Relaxed structures: CrFe2Rh3

Films of CrFe2Rh3 with (010) faces were cut to different thicknesses. Each has the bulk's composition, and bare surfaces. Indices refer to the conventional cell of the ordered crystal (Cmmm). On the tetragonal axes of the simpler crystal in which Cr and Fe aren't told apart, (010) is of the type {110}. The in-plane lattice was held at the bulk's, and all atoms relaxed.

The (010) surface of CrFe2Rh3 (Cmmm), 5.6 Å film, spin-polarized, relaxed in PBEsol (doubtful):
12
Lattice="7.1744 0 0 0 3.7394 0 0 0 16.8101" pbc="T T F"
Rh 1.801 1.87 6.537
Rh 5.373 1.87 6.537
Cr 0 0 6.644
Fe 3.587 0 6.627
Rh 1.79 0 8.405
Rh 5.384 0 8.405
Fe 0 1.87 8.405
Fe 3.587 1.87 8.405
Cr 0 0 10.166
Fe 3.587 0 10.184
Rh 1.801 1.87 10.273
Rh 5.373 1.87 10.273

The (010) surface of CrFe2Rh3 (Cmmm), 11.2 Å film, spin-polarized, relaxed in PBEsol (doubtful):
24
Lattice="7.1744 0 0 0 3.7394 0 0 0 22.4202" pbc="T T F"
Rh 1.673 1.87 6.489
Rh 5.501 1.87 6.489
Cr 0 0 6.619
Fe 3.587 0 6.619
Fe 3.587 1.87 8.349
Rh 1.773 0 8.395
Rh 5.401 0 8.395
Fe 0 1.87 8.494
Cr 0 0 10.176
Fe 3.587 0 10.264
Rh 1.752 1.87 10.285
Rh 5.422 1.87 10.285
Rh 1.752 0 12.135
Rh 5.422 0 12.135
Cr 0 1.87 12.244
Fe 3.587 1.87 12.156
Fe 0 0 13.926
Rh 1.773 1.87 14.025
Rh 5.401 1.87 14.025
Fe 3.587 0 14.071
Cr 0 1.87 15.801
Fe 3.587 1.87 15.801
Rh 1.673 0 15.931
Rh 5.501 0 15.931

The (010) surface of CrFe2Rh3 (Cmmm), 16.8 Å film, spin-polarized, relaxed in PBEsol (doubtful):
36
Lattice="7.1744 0 0 0 3.7394 0 0 0 28.0303" pbc="T T F"
Rh 1.761 1.87 6.52
Rh 5.413 1.87 6.52
Cr 0 0 6.625
Fe 3.587 0 6.572
Rh 1.787 0 8.395
Rh 5.387 0 8.395
Fe 0 1.87 8.363
Fe 3.587 1.87 8.417
Cr 0 0 10.199
Fe 3.587 0 10.295
Rh 1.723 1.87 10.283
Rh 5.451 1.87 10.283
Rh 1.727 0 12.129
Rh 5.447 0 12.129
Fe 3.587 1.87 12.107
Cr 0 1.87 12.24
Fe 0 0 14.015
Fe 3.587 0 14.015
Rh 1.789 1.87 14.015
Rh 5.386 1.87 14.015
Cr 0 1.87 15.79
Rh 1.727 0 15.901
Rh 5.447 0 15.901
Fe 3.587 1.87 15.924
Fe 3.587 0 17.735
Rh 1.723 1.87 17.747
Rh 5.451 1.87 17.747
Cr 0 0 17.831
Rh 1.787 0 19.635
Rh 5.387 0 19.635
Fe 3.587 1.87 19.613
Fe 0 1.87 19.667
Cr 0 0 21.405
Fe 3.587 0 21.458
Rh 1.761 1.87 21.511
Rh 5.413 1.87 21.511
